Crystal record: BaAl2Ga2 (Fmmm)

This crystal was modelled from SrAl4 (I4/mmm) by replacing Sr by Ba, then making a 3 + 3 superlattice of Al and Ga (110) planes.

The DFT code relaxed the cell in PBEsol, with the DFT code's soft PAW datasets, plane waves to 420 eV, Gaussian smearing of 0.1 eV. A copy was also relaxed with the machine-learned potential PET-OMAD-S.

Computing times, on virtual CPUs of a shared Intel Xeon (Granite Rapids) server
Method | k-points | One run
PBEsol | 6×6×6 | 57 s on 1 CPU
PET-OMAD-S | n/a | 1 s on 1 CPU
One run is the wall time to compute the 15-atom cell from scratch, at fixed geometry with those k-points, plus any analysis of its bands, orbitals and charges, which differs between methods.

The density of states is a broadened average over interpolated bands, and can be 20% or more from the value at the Fermi level itself.

The crystal is orthorhombic (Fmmm). Its primitive cell in extended XYZ format, in Å:
15
Lattice="6.3813 0 0 -3.1906 5.4632 0 -3.1906 0 9.6249" pbc="T T T"
Ga -1.595 2.732 1.612
Ga 1.595 2.732 4.804
Ga 1.595 2.732 1.612
Ga -1.595 2.732 4.804
Ga -3.191 4.149 3.208
Ga 0 1.314 3.208
Al -1.595 2.732 8.021
Al 1.595 2.732 8.021
Al 0 4.147 0.033
Al 0 4.147 6.383
Al 3.191 1.317 0.033
Al 3.191 1.317 6.383
Ba 0 0 0.031
Ba 0 0 6.386
Ba 3.191 0 3.208

At 0 K, PET-OMAD-S finds no imaginary vibration in a supercell of 60 atoms.

Method | Formation energy (eV/atom) | Volume per atom (Å³) | Bulk modulus (GPa) | Density of states within 0.4 eV of E_F (states/eV per atom)
PBEsol | −0.365 | 22.37 | n/a | 0.28
PET-OMAD-S | −0.336 | 22.40 | 49 | n/a

It has no band gap in PBEsol, and the states at the Fermi level are mainly Ga p and Al p.